Relaxed structures: FeCoB2

Biaxial strain was applied to FeCoB2 in the (001) plane. Positive strain is tensile. Indices refer to the conventional cell of the ordered crystal (Pmc21). The atoms and the rest of the lattice relaxed, so that the only stress is the imposed one.

FeCoB2 (Pmc21), -1.2% biaxial strain in the (001) plane, spin-polarized, relaxed in PBEsol (VASP):
{"group": "Pmc2_1", "cell": {"a": 2.969, "b": 3.862, "c": 5.267}, "sites": [["B", "2a", 0, 0.3798, 0.5351], ["B", "2b", 0.5, 0.1316, 0.4653], ["Co", "2b", 0.5, 0.3711, 0.8212], ["Fe", "2a", 0, 0.1239, 0.1785]]}

FeCoB2 (Pmc21), -2.4% biaxial strain in the (001) plane, spin-polarized, relaxed in PBEsol (VASP):
{"group": "Pmc2_1", "cell": {"a": 2.933, "b": 3.815, "c": 5.344}, "sites": [["B", "2a", 0, 0.3802, 0.5347], ["B", "2b", 0.5, 0.1307, 0.4655], ["Co", "2b", 0.5, 0.37, 0.8208], ["Fe", "2a", 0, 0.1252, 0.1789]]}

FeCoB2 (Pmc21), -3.6% biaxial strain in the (001) plane, spin-polarized, relaxed in PBEsol (VASP):
{"group": "Pmc2_1", "cell": {"a": 2.897, "b": 3.769, "c": 5.423}, "sites": [["B", "2a", 0, 0.3806, 0.5344], ["B", "2b", 0.5, 0.1295, 0.4657], ["Co", "2b", 0.5, 0.3692, 0.8208], ["Fe", "2a", 0, 0.1263, 0.1791]]}

FeCoB2 (Pmc21), -3.6% biaxial strain in the (001) plane, other dimensions held, spin-polarized, relaxed in PBEsol (VASP):
{"group": "Pmc2_1", "cell": {"a": 2.897, "b": 3.769, "c": 5.19}, "sites": [["B", "2a", 0, 0.3808, 0.5351], ["B", "2b", 0.5, 0.1294, 0.4651], ["Co", "2b", 0.5, 0.3709, 0.8211], ["Fe", "2a", 0, 0.1244, 0.1787]]}
